Relaxed structures: GaAl2PSb2

One point defect at a time was put into GaAl2PSb2: Al vacancy (site 4 of 4); P-on-Sb antisite (site 2 of 4). The perfect cell has 24 atoms. Its lattice was held, and the atoms relaxed.

A neutral Al vacancy (site 4 of 4) in GaAl2PSb2 (P1), 24-atom cell, relaxed in r2SCAN (VASP):
23
Lattice="-0.0003 -8.3853 -0.0003 2.4284 4.1925 -6.8536 8.4664 2.0968 6.8423" pbc="T T T"
P 2.383 -4.198 -4.377
P 2.357 0.002 -4.297
Ga 1.308 -2.129 -3.551
Al 4.631 0.065 -3.591
Ga 1.284 2.126 -3.555
Al 4.647 4.109 -3.647
Sb 4.889 -4.172 -0.992
Sb 1.157 -6.256 -0.86
Sb 1.147 -2.124 -0.859
Sb 4.884 -0.019 -0.942
P 8.524 -2.082 -0.848
P 8.47 2.108 -0.608
Al 7.428 4.22 -0.151
Al 7.435 -0.005 -0.117
Ga 10.76 -2.093 0.043
Al 3.661 2.108 0.011
Al 3.628 -2.109 0.083
Ga 10.696 2.099 0.131
Sb 7.229 -3.97 2.54
Sb 3.628 -6.285 2.637
Sb 7.228 -0.241 2.577
Sb 3.857 -2.118 2.701
Al 6.146 -6.285 3.599

A neutral Al vacancy (site 4 of 4) in GaAl2PSb2 (P1), 24-atom cell, relaxed in PBEsol (VASP):
23
Lattice="0.0009 -8.3647 0.0005 2.4178 4.1826 -6.8346 8.4458 2.0899 6.8279" pbc="T T T"
P 2.361 -4.189 -4.364
P 2.314 0.015 -4.314
Al 4.642 4.076 -3.655
Ga 1.285 -2.116 -3.553
Al 4.607 0.089 -3.611
Sb 4.897 -4.162 -0.994
Sb 1.16 -6.24 -0.864
Sb 1.149 -2.11 -0.862
Sb 4.899 -0.023 -0.948
P 8.486 -2.077 -0.805
P 8.464 2.099 -0.762
Al 7.444 0.025 -0.057
Al 7.43 4.179 -0.109
Ga 10.723 -2.084 0.049
Al 3.661 2.099 0.014
Al 3.631 -2.101 0.093
Ga 10.65 2.095 0.097
Sb 7.134 -3.914 2.585
Sb 7.133 -0.318 2.647
Sb 3.63 -6.27 2.652
Sb 3.953 -2.121 2.722
Ga 9.683 4.219 3.27
Al 6.158 -6.278 3.618

A neutral P-on-Sb antisite (site 2 of 4) in GaAl2PSb2 (P1), 24-atom cell, relaxed in r2SCAN (VASP):
24
Lattice="-0.0003 -8.3853 -0.0003 2.4284 4.1925 -6.8536 8.4664 2.0968 6.8423" pbc="T T T"
P 2.415 -4.193 -4.28
P 2.354 0.001 -4.35
Al 4.611 -0.001 -3.573
Ga 1.331 -2.101 -3.516
Ga 1.321 2.1 -3.533
Al 4.659 -4.191 -3.389
P 4.889 -4.193 -0.944
Sb 4.861 -0.001 -0.945
Sb 1.185 -6.258 -0.848
Sb 1.222 -2.126 -0.84
P 8.509 -2.121 -0.781
P 8.445 2.121 -0.806
Al 7.233 4.199 -0.179
Al 7.407 -0.008 -0.143
Al 3.755 -6.141 -0.036
Al 3.77 -2.247 -0.033
Ga 10.819 -2.112 0.116
Ga 10.712 2.116 0.065
Sb 7.268 -4.189 2.521
Sb 7.287 -0.003 2.548
Sb 3.627 -6.287 2.614
Sb 3.616 -2.096 2.608
Al 6.082 -2.102 3.648
Al 6.104 -6.283 3.664

A neutral P-on-Sb antisite (site 2 of 4) in GaAl2PSb2 (P1), 24-atom cell, relaxed in PBEsol (VASP):
24
Lattice="0.0009 -8.3647 0.0005 2.4178 4.1826 -6.8346 8.4458 2.0899 6.8279" pbc="T T T"
P 2.398 -4.181 -4.269
P 2.333 0.002 -4.341
Al 4.589 -0.002 -3.574
Ga 1.322 -2.094 -3.508
Ga 1.317 2.097 -3.524
Al 4.638 -4.18 -3.382
Sb 4.844 -0.002 -0.95
P 4.88 -4.183 -0.946
Sb 1.181 -6.241 -0.843
Sb 1.22 -2.122 -0.837
P 8.495 -2.12 -0.76
P 8.422 2.116 -0.789
Al 7.212 4.189 -0.18
Al 7.385 -0.011 -0.146
Al 3.75 -6.124 -0.032
Al 3.765 -2.244 -0.029
Ga 10.793 -2.109 0.125
Ga 10.678 2.11 0.07
Sb 7.25 -4.181 2.516
Sb 7.263 -0.005 2.541
Sb 3.627 -6.274 2.615
Sb 3.612 -2.091 2.608
Al 6.096 -6.269 3.669
Al 6.071 -2.099 3.65
